Relaxed structures: IrCuAl2

A uniaxial stress strained IrCuAl2 along [1-100]. Positive strain is tensile. Indices refer to the conventional cell of the ordered crystal (P63mc). The atoms and the rest of the lattice relaxed, so that the only stress is the imposed one.

IrCuAl2 (P63mc), -2.4% uniaxial strain along [1-100], relaxed in PBEsol (VASP):
{"group": "Cmc2_1", "cell": {"a": 4.177, "b": 7.018, "c": 7.804}, "sites": [["Al", "4a", 0, 0.002, 0.2922], ["Al", "4a", 0, 0.3317, 0.0657], ["Cu", "4a", 0, 0.3335, 0.4078], ["Ir", "4a", 0, 0.334, 0.7344]]}

IrCuAl2 (P63mc), -1.2% uniaxial strain along [1-100], relaxed in PBEsol (VASP):
{"group": "Cmc2_1", "cell": {"a": 4.165, "b": 7.105, "c": 7.766}, "sites": [["Al", "4a", 0, 0.001, 0.2912], ["Al", "4a", 0, 0.3327, 0.0665], ["Cu", "4a", 0, 0.3333, 0.4071], ["Ir", "4a", 0, 0.3337, 0.7352]]}

IrCuAl2 (P63mc), +1.2% uniaxial strain along [1-100], relaxed in PBEsol (VASP):
{"group": "Cmc2_1", "cell": {"a": 4.136, "b": 7.277, "c": 7.714}, "sites": [["Al", "4a", 0, 0.0009, 0.2893], ["Al", "4a", 0, 0.3337, 0.5677], ["Cu", "4a", 0, 0.3336, 0.9061], ["Ir", "4a", 0, 0.3329, 0.2368]]}

IrCuAl2 (P63mc), +2.4% uniaxial strain along [1-100], relaxed in PBEsol (VASP):
{"group": "Cmc2_1", "cell": {"a": 4.119, "b": 7.364, "c": 7.695}, "sites": [["Al", "4a", 0, 0.0017, 0.2884], ["Al", "4a", 0, 0.3338, 0.5683], ["Cu", "4a", 0, 0.3342, 0.9059], ["Ir", "4a", 0, 0.3325, 0.2375]]}

IrCuAl2 (P63mc), +2.4% uniaxial strain along [1-100], other dimensions held, relaxed in PBEsol (VASP):
{"group": "Cmc2_1", "cell": {"a": 4.152, "b": 7.364, "c": 7.737}, "sites": [["Al", "4a", 0, 0.0012, 0.2871], ["Al", "4a", 0, 0.3335, 0.5684], ["Cu", "4a", 0, 0.3342, 0.9063], ["Ir", "4a", 0, 0.3325, 0.2382]]}
